Relaxed structures: Ti3Ir

In Ti3Ir, one Ti atom in 24 was replaced by Al, Ga or Re. All runs used one cell of 32 atoms, in which the atoms and the lattice relaxed.

Al substituting for Ti in Ti3Ir (Pm-3n), 1 in 24, relaxed in r2SCAN:
{"group": "I-4m2", "cell": {"a": 9.89, "c": 10.164}, "sites": [["Al", "2a", 0, 0, 0], ["Ir", "8i", 0, 0.2482, 0.8737], ["Ir", "8i", 0, 0.2503, 0.3754], ["Ti", "2b", 0, 0, 0.5], ["Ti", "2c", 0, 0.5, 0.25], ["Ti", "2d", 0, 0.5, 0.75], ["Ti", "4e", 0, 0, 0.2539], ["Ti", "4f", 0, 0.5, 0.0006], ["Ti", "16j", 0.1245, 0.2473, 0.1256], ["Ti", "16j", 0.1253, 0.2478, 0.6245]]}

Al substituting for Ti in Ti3Ir (Pm-3n), 1 in 24, relaxed in PBEsol:
{"group": "I-4m2", "cell": {"a": 9.825, "c": 10.061}, "sites": [["Al", "2a", 0, 0, 0], ["Ir", "8i", 0, 0.248, 0.8738], ["Ir", "8i", 0, 0.2504, 0.3753], ["Ti", "2b", 0, 0, 0.5], ["Ti", "2c", 0, 0.5, 0.25], ["Ti", "2d", 0, 0.5, 0.75], ["Ti", "4e", 0, 0, 0.2544], ["Ti", "4f", 0, 0.5, 0.0008], ["Ti", "16j", 0.1246, 0.248, 0.1257], ["Ti", "16j", 0.1254, 0.2488, 0.6244]]}

Al substituting for Ti in Ti3Ir (Pm-3n), 1 in 24, relaxed in r2SCAN+SOC:
{"group": "I-4m2", "cell": {"a": 9.89, "c": 10.149}, "sites": [["Al", "2a", 0, 0, 0], ["Ir", "8i", 0, 0.2483, 0.8737], ["Ir", "8i", 0, 0.2503, 0.3754], ["Ti", "2b", 0, 0, 0.5], ["Ti", "2c", 0, 0.5, 0.25], ["Ti", "2d", 0, 0.5, 0.75], ["Ti", "4e", 0, 0, 0.254], ["Ti", "4f", 0, 0.5, 0.0007], ["Ti", "16j", 0.1244, 0.247, 0.1257], ["Ti", "16j", 0.1255, 0.2476, 0.6246]]}

Al substituting for Ti in Ti3Ir (Pm-3n), 1 in 24, relaxed in HSE06:
{"group": "I-4m2", "cell": {"a": 9.828, "c": 10.232}, "sites": [["Al", "2a", 0, 0, 0], ["Ir", "8i", 0, 0.2498, 0.8732], ["Ir", "8i", 0, 0.2506, 0.3758], ["Ti", "2b", 0, 0, 0.5], ["Ti", "2c", 0, 0.5, 0.25], ["Ti", "2d", 0, 0.5, 0.75], ["Ti", "4e", 0, 0, 0.2527], ["Ti", "4f", 0, 0.5, 0.001], ["Ti", "16j", 0.1241, 0.243, 0.1263], ["Ti", "16j", 0.1256, 0.2427, 0.625]]}

Ga substituting for Ti in Ti3Ir (Pm-3n), 1 in 24, relaxed in r2SCAN:
{"group": "I-4m2", "cell": {"a": 9.904, "c": 10.126}, "sites": [["Ga", "2a", 0, 0, 0], ["Ir", "8i", 0, 0.2497, 0.8734], ["Ir", "8i", 0, 0.2498, 0.3749], ["Ti", "2b", 0, 0, 0.5], ["Ti", "2c", 0, 0.5, 0.25], ["Ti", "2d", 0, 0.5, 0.75], ["Ti", "4e", 0, 0, 0.2525], ["Ti", "4f", 0, 0.5, 0.0008], ["Ti", "16j", 0.1249, 0.2477, 0.1255], ["Ti", "16j", 0.1254, 0.2473, 0.6248]]}

Ga substituting for Ti in Ti3Ir (Pm-3n), 1 in 24, relaxed in PBEsol:
{"group": "I-4m2", "cell": {"a": 9.833, "c": 10.032}, "sites": [["Ga", "2a", 0, 0, 0], ["Ir", "8i", 0, 0.2494, 0.8735], ["Ir", "8i", 0, 0.25, 0.375], ["Ti", "2b", 0, 0, 0.5], ["Ti", "2c", 0, 0.5, 0.25], ["Ti", "2d", 0, 0.5, 0.75], ["Ti", "4e", 0, 0, 0.2528], ["Ti", "4f", 0, 0.5, 0.0008], ["Ti", "16j", 0.1249, 0.2482, 0.1256], ["Ti", "16j", 0.1254, 0.2483, 0.6246]]}

Ga substituting for Ti in Ti3Ir (Pm-3n), 1 in 24, relaxed in r2SCAN+SOC:
{"group": "I-4m2", "cell": {"a": 9.904, "c": 10.112}, "sites": [["Ga", "2a", 0, 0, 0], ["Ir", "8i", 0, 0.2498, 0.3749], ["Ir", "8i", 0, 0.2499, 0.8735], ["Ti", "2b", 0, 0, 0.5], ["Ti", "2c", 0, 0.5, 0.25], ["Ti", "2d", 0, 0.5, 0.75], ["Ti", "4e", 0, 0, 0.2526], ["Ti", "4f", 0, 0.5, 0.0009], ["Ti", "16j", 0.1248, 0.2474, 0.1255], ["Ti", "16j", 0.1255, 0.2471, 0.6248]]}

Ga substituting for Ti in Ti3Ir (Pm-3n), 1 in 24, relaxed in HSE06:
{"group": "I-4m2", "cell": {"a": 9.838, "c": 10.203}, "sites": [["Ga", "2a", 0, 0, 0], ["Ir", "8i", 0, 0.2501, 0.3753], ["Ir", "8i", 0, 0.2513, 0.8731], ["Ti", "2b", 0, 0, 0.5], ["Ti", "2c", 0, 0.5, 0.25], ["Ti", "2d", 0, 0.5, 0.75], ["Ti", "4e", 0, 0, 0.252], ["Ti", "4f", 0, 0.5, 0.0012], ["Ti", "16j", 0.1244, 0.2439, 0.1261], ["Ti", "16j", 0.1258, 0.2426, 0.6252]]}

Re substituting for Ti in Ti3Ir (Pm-3n), 1 in 24, relaxed in r2SCAN:
{"group": "I-4m2", "cell": {"a": 9.983, "c": 9.956}, "sites": [["Ir", "8i", 0, 0.2488, 0.1262], ["Ir", "8i", 0, 0.251, 0.6245], ["Re", "2c", 0, 0.5, 0.25], ["Ti", "2a", 0, 0, 0], ["Ti", "2b", 0, 0, 0.5], ["Ti", "2d", 0, 0.5, 0.75], ["Ti", "4e", 0, 0, 0.2496], ["Ti", "4f", 0, 0.5, 0.0058], ["Ti", "16j", 0.1245, 0.2519, 0.3744], ["Ti", "16j", 0.1249, 0.2496, 0.8756]]}

Re substituting for Ti in Ti3Ir (Pm-3n), 1 in 24, relaxed in PBEsol:
{"group": "I-4m2", "cell": {"a": 9.892, "c": 9.906}, "sites": [["Ir", "8i", 0, 0.2494, 0.3751], ["Ir", "8i", 0, 0.2506, 0.8756], ["Re", "2a", 0, 0, 0], ["Ti", "2b", 0, 0, 0.5], ["Ti", "2c", 0, 0.5, 0.25], ["Ti", "2d", 0, 0.5, 0.75], ["Ti", "4e", 0, 0, 0.2455], ["Ti", "4f", 0, 0.5, 0.5005], ["Ti", "16j", 0.1241, 0.248, 0.1247], ["Ti", "16j", 0.1252, 0.2506, 0.6255]]}

Re substituting for Ti in Ti3Ir (Pm-3n), 1 in 24, relaxed in r2SCAN+SOC:
{"group": "I-4m2", "cell": {"a": 9.979, "c": 9.953}, "sites": [["Ir", "8i", 0, 0.2489, 0.1262], ["Ir", "8i", 0, 0.251, 0.6245], ["Re", "2c", 0, 0.5, 0.25], ["Ti", "2a", 0, 0, 0], ["Ti", "2b", 0, 0, 0.5], ["Ti", "2d", 0, 0.5, 0.75], ["Ti", "4e", 0, 0, 0.2496], ["Ti", "4f", 0, 0.5, 0.0053], ["Ti", "16j", 0.1245, 0.2518, 0.3744], ["Ti", "16j", 0.1249, 0.2495, 0.8756]]}

Re substituting for Ti in Ti3Ir (Pm-3n), 1 in 24, relaxed in HSE06:
{"group": "I-4m2", "cell": {"a": 9.975, "c": 9.896}, "sites": [["Ir", "8i", 0, 0.2476, 0.1287], ["Ir", "8i", 0, 0.2529, 0.6226], ["Re", "2c", 0, 0.5, 0.25], ["Ti", "2a", 0, 0, 0], ["Ti", "2b", 0, 0, 0.5], ["Ti", "2d", 0, 0.5, 0.75], ["Ti", "4e", 0, 0, 0.2513], ["Ti", "4f", 0, 0.5, 0.0075], ["Ti", "16j", 0.1239, 0.249, 0.8753], ["Ti", "16j", 0.1263, 0.251, 0.3744]]}
